Relaxed structures: Ti2Au2Al3Ga

In Ti2Au2Al3Ga, every Ti atom was replaced by V, Zr or Hf. Each began in the structure of Ti2Au2Al3Ga, and the atoms and the lattice relaxed within its symmetry.

V2Au2Al3Ga (Fmmm), relaxed in PBEsol (VASP):
{"group": "Fmmm", "cell": {"a": 7.303, "b": 7.952, "c": 8.114}, "sites": [["Al", "4b", 0, 0, 0.5], ["Al", "8c", 0, 0.25, 0.25], ["Au", "8d", 0.25, 0, 0.25], ["Ga", "4a", 0, 0, 0], ["V", "8e", 0.25, 0.25, 0]]}

Zr2Au2Al3Ga (Fmmm), relaxed in PBEsol (VASP):
{"group": "Fmmm", "cell": {"a": 7.891, "b": 8.235, "c": 8.421}, "sites": [["Al", "4b", 0, 0, 0.5], ["Al", "8c", 0, 0.25, 0.25], ["Au", "8d", 0.25, 0, 0.25], ["Ga", "4a", 0, 0, 0], ["Zr", "8e", 0.25, 0.25, 0]]}

Hf2Au2Al3Ga (Fmmm), relaxed in PBEsol (VASP):
{"group": "Fmmm", "cell": {"a": 7.9, "b": 8.145, "c": 8.358}, "sites": [["Al", "4b", 0, 0, 0.5], ["Al", "8c", 0, 0.25, 0.25], ["Au", "8d", 0.25, 0, 0.25], ["Ga", "4a", 0, 0, 0], ["Hf", "8e", 0.25, 0.25, 0]]}

V2Au2Al3Ga (Fmmm), held on the lattice of Ti2Au2Al3Ga, relaxed in r2SCAN (VASP):
{"group": "Fmmm", "cell": {"a": 7.682, "b": 8.015, "c": 8.179}, "sites": [["Al", "4b", 0, 0, 0.5], ["Al", "8c", 0, 0.25, 0.25], ["Au", "8d", 0.25, 0, 0.25], ["Ga", "4a", 0, 0, 0], ["V", "8e", 0.25, 0.25, 0]]}

V2Au2Al3Ga (Fmmm), held on the lattice of Ti2Au2Al3Ga, relaxed in PBEsol (VASP):
{"group": "Fmmm", "cell": {"a": 7.628, "b": 7.988, "c": 8.16}, "sites": [["Al", "4b", 0, 0, 0.5], ["Al", "8c", 0, 0.25, 0.25], ["Au", "8d", 0.25, 0, 0.25], ["Ga", "4a", 0, 0, 0], ["V", "8e", 0.25, 0.25, 0]]}
